Computed properties of LuScH2Br4 (P-62m)

LuScH2Br4 was derived from LuHBr2 (P63/mmc) by making a 1 + 1 superlattice of Lu and Sc (0001) planes (on the ordered crystal's own axes), then rearranging the Sc and Lu atoms into a pattern of space group P-62m.

HSE06+D3: hybrid DFT (VASP), gave the structure
r2SCAN+D3(BJ): meta-GGA DFT (VASP), relaxed for itself
SevenNet-l3i5+D3(BJ): machine-learned potential, relaxed for itself

Computing times, on virtual CPUs of a shared Intel Xeon server
Method | k-points | One run
HSE06+D3 (VASP) | 2×2×1 | 8.8 min on 16 CPUs
r2SCAN+D3(BJ) (VASP) | 4×4×2 | 5 min on 12 CPUs
MS0 (VASP) | 4×4×2 | 8.8 min on 6 CPUs
DD-r2SCANH (VASP) | 2×2×1 | 7.5 min on 12 CPUs
SevenNet-l3i5+D3(BJ) | n/a | 2.1 s on 1 CPU
One run is the wall time to compute the 24-atom cell from scratch, at fixed geometry with those k-points, plus any analysis of its bands, orbitals and charges, which differs between methods. One run of DD-r2SCANH (VASP) leaves out the run for its permittivity. Semilocal runs correct the energies, forces and stresses of HSE06+D3 (VASP) for a coarse k-mesh, and a single run's time leaves them out.

The formation energy's elemental references include the Br2 molecule. HSE06+D3 (VASP): In tests on layered crystals, this functional mostly had a layer's own lattice within 1%, but put the layers 2 to 3% too far apart. The HSE06+D3 k-mesh is coarse, which can put its gap about 0.1 eV off.

Property | HSE06+D3 | r2SCAN+D3(BJ) | SevenNet-l3i5+D3(BJ)
Band gap (eV) | 3.99 | 3.15 | n/a
Formation energy (eV/atom) | n/a | −1.744 | −1.594
Volume per atom (Å³) | 20.76 | 20.13 | 19.84
Bulk modulus (GPa) | n/a | n/a | 37
Harmonic-mean electron mass (m_e) | n/a | 1.913 | n/a

In HSE06+D3 the gap is indirect; the valence edge is mainly Br p and H s.

At 0 K, SevenNet-l3i5+D3(BJ) finds no imaginary vibration at the zone centre.

data_LuScH2Br4
_symmetry_space_group_name_H-M 'P-62m'
_symmetry_Int_Tables_number 189
_cell_length_a 6.342
_cell_length_b 6.342
_cell_length_c 14.299
_cell_angle_alpha 90
_cell_angle_beta 90
_cell_angle_gamma 120
loop_
_atom_site_label
_atom_site_fract_x
_atom_site_fract_y
_atom_site_fract_z
H1 0 0.3429 0.5
H2 0 0.6775 0
Br1 0 0.3283 0.1314
Br2 0 0.6611 0.371
Sc1 0.3333 0.6667 0.5
Lu1 0 0 0.5
Lu2 0.3333 0.6667 0
Sc2 0 0 0